Crystal record: NaRb2TeF (P4/mmm)

This crystal was derived from CsRb2TeF (P4/mmm) by replacing Cs by Na.

How was it computed?
We optimised the atoms and lattice with plane-wave PBEsol in VASP, keeping the symmetry. We then ran the hybrid HSE06 (VASP) on the result. For comparison we relaxed it with the machine-learned potential SevenNet-l3i5 and r2SCAN (VASP).

Computing times, on virtual CPUs of a shared Intel Xeon server
Method | k-points | One run
PBEsol (VASP) | 4×4×4 | 34 s on 1 CPU
r2SCAN (VASP) | 4×4×4 | 2.6 min on 1 CPU
N12-SX (VASP) | 3×3×2 | 1.9 min on 1 CPU
HSE06 (VASP) | 3×3×2 | 3.1 min on 1 CPU
SevenNet-l3i5 | n/a | under 1 s on 1 CPU
One run is the wall time to compute the 5-atom cell from scratch, at fixed geometry with those k-points, plus any analysis of its bands, orbitals and charges, which differs between methods.

A machine-learned potential finds that this structure, once disturbed, distorts and gains at least 37 meV per atom. Spin-orbit coupling is left out of the properties listed below, though the crystal holds Te.

Where are the atoms?
{"space_group": "P4/mmm (No. 123)", "abc_angstrom": [5.412, 5.412, 5.008], "angles": [90, 90, 90], "sites": [["F", "1b", 0, 0, 0.5], ["Rb", "2e", 0, 0.5, 0.5], ["Te", "1c", 0.5, 0.5, 0], ["Na", "1a", 0, 0, 0]]}

Rb has 2 F at 2.71 and 4 Te at 3.69 Å.

What does the calculation predict?
Band gap (eV): PBEsol gives 1.23, HSE06 gives 2.14, r2SCAN gives 1.79
Formation energy (eV/atom): PBEsol gives −1.597, SevenNet-l3i5 gives −1.599, r2SCAN gives −1.814
Volume per atom (Å³): PBEsol gives 29.34, SevenNet-l3i5 gives 30.89, r2SCAN gives 30.13
Bulk modulus (GPa): PBEsol gives 23, SevenNet-l3i5 gives 22
Harmonic-mean electron mass (m_e): PBEsol gives 0.255, r2SCAN gives 0.300
Harmonic-mean hole mass (m_e): PBEsol gives 0.51, r2SCAN gives 0.61

In PBEsol the gap is direct; the valence edge is mainly Te p.

What is known of its stability?
At 0 K, PBEsol finds it unstable, with imaginary vibration at the zone centre (down to 44i cm⁻¹).